Relaxed structures: NbSe2

In a sheet of NbSe2, every Nb atom was replaced by V or Ta. Each began in the structure of NbSe2, and the atoms and the in-plane lattice relaxed within its symmetry.

A sheet of VSe2, held on the lattice of NbSe2, spin-polarized, relaxed in PBE (Quantum ESPRESSO):
3
Lattice="3.4733 0 0 -1.7367 3.008 0 0 0 16.3556" pbc="T T F"
Se 1.737 1.003 6.612
V 0 0 8.178
Se 1.737 1.003 9.744
